Computed properties of HfZr2VSe8 (Amm2)

HfZr2VSe8 was built from HfZr2TiO8 (Amm2; itself made from ZrO2 by substitution) by replacing Ti by V, then replacing O by Se.

PBEsol: plane-wave DFT (VASP), gave the structure

Computing times, on virtual CPUs of a shared server
Method | k-points | One run
PBEsol (VASP) | 8×5×5 | 6.3 min on 16 CPUs
One run is the wall time to compute the 12-atom cell from scratch, at fixed geometry with those k-points, plus any analysis of its bands, orbitals and charges, which differs between methods.

An atom moved by 0.8 Å as the cell relaxed, so its bonds may not be those that it was built with. The cell's proportions changed by 47% as it relaxed. The spins were started parallel, and another order may lie lower.

data_HfZr2VSe8
_symmetry_space_group_name_H-M 'Amm2'
_symmetry_Int_Tables_number 38
_cell_length_a 5.267
_cell_length_b 7.295
_cell_length_c 15.634
_cell_angle_alpha 90
_cell_angle_beta 90
_cell_angle_gamma 90
loop_
_atom_site_label
_atom_site_fract_x
_atom_site_fract_y
_atom_site_fract_z
Se1 0 0 0.0664
Se2 0 0 0.8164
Se3 0.5 0.2406 0.4433
Se4 0.5 0.2667 0.1736
Se5 0 0 0.5691
Se6 0 0 0.3147
V1 0.5 0 0.5419
Zr1 0 0.2517 0.202
Hf1 0.5 0 0.0538

Hf has 6 Se at 2.56 to 2.70 Å; Zr has 6 Se at 2.54 to 2.81 Å; V has 6 Se at 2.34 to 2.67 Å.

Property | PBEsol
Formation energy (eV/atom) | −0.993
Spin moment per atom (μB) | 0.08
Volume per atom (Å³) | 25.03

It has no band gap in PBEsol.